Relaxed structures: In2ScAlN4

Biaxial strain was applied to In2ScAlN4 in the (0001) plane. Positive strain is tensile. The atoms and the rest of the lattice relaxed, so that the only stress is the imposed one.

In2ScAlN4 (R3m), -0.5% biaxial strain in the (0001) plane, relaxed in PBEsol (VASP):
{"group": "R3m", "cell": {"a": 3.147, "c": 31.002}, "sites": [["Al", "3a", 0, 0, 0.2516], ["In", "3a", 0, 0, 0.5035], ["In", "3a", 0, 0, 0.748], ["N", "3a", 0, 0, 0.126], ["N", "3a", 0, 0, 0.3702], ["N", "3a", 0, 0, 0.6213], ["N", "3a", 0, 0, 0.8832], ["Sc", "3a", 0, 0, 0.9962]]}

In2ScAlN4 (R3m), +0.5% biaxial strain in the (0001) plane, relaxed in PBEsol (VASP):
{"group": "R3m", "cell": {"a": 3.179, "c": 30.851}, "sites": [["Al", "3a", 0, 0, 0.2516], ["In", "3a", 0, 0, 0.5035], ["In", "3a", 0, 0, 0.748], ["N", "3a", 0, 0, 0.126], ["N", "3a", 0, 0, 0.3702], ["N", "3a", 0, 0, 0.6215], ["N", "3a", 0, 0, 0.8831], ["Sc", "3a", 0, 0, 0.9962]]}

In2ScAlN4 (R3m), +1% biaxial strain in the (0001) plane, other dimensions held, relaxed in PBEsol (VASP):
{"group": "R3m", "cell": {"a": 3.195, "c": 30.926}, "sites": [["Al", "3a", 0, 0, 0.2516], ["In", "3a", 0, 0, 0.5034], ["In", "3a", 0, 0, 0.748], ["N", "3a", 0, 0, 0.1259], ["N", "3a", 0, 0, 0.3702], ["N", "3a", 0, 0, 0.6215], ["N", "3a", 0, 0, 0.8831], ["Sc", "3a", 0, 0, 0.9963]]}
